Relaxed structures: In2GaAlSb4

In In2GaAlSb4, every Sb atom was replaced by P or As. Each began in the structure of In2GaAlSb4, and the atoms and the lattice relaxed within its symmetry.

In2GaAlP4 (Pmm2), relaxed in PBEsol (VASP):
{"group": "Pmm2", "cell": {"a": 4.0, "b": 8.001, "c": 5.673}, "sites": [["Al", "1a", 0, 0, 0.0006], ["Ga", "1b", 0, 0.5, 0.9995], ["In", "2h", 0.5, 0.2504, 0.5], ["P", "1c", 0.5, 0, 0.2286], ["P", "1d", 0.5, 0.5, 0.2283], ["P", "2g", 0, 0.2503, 0.7715]]}

In2GaAlAs4 (Pmm2), held on the lattice of In2GaAlSb4, relaxed in PBEsol (VASP):
{"group": "Pmm2", "cell": {"a": 4.476, "b": 8.954, "c": 6.321}, "sites": [["Al", "1a", 0, 0, 0.9998], ["As", "1c", 0.5, 0, 0.2305], ["As", "1d", 0.5, 0.5, 0.2343], ["As", "2g", 0, 0.249, 0.7675], ["Ga", "1b", 0, 0.5, 0.0004], ["In", "2h", 0.5, 0.2493, 0.5]]}
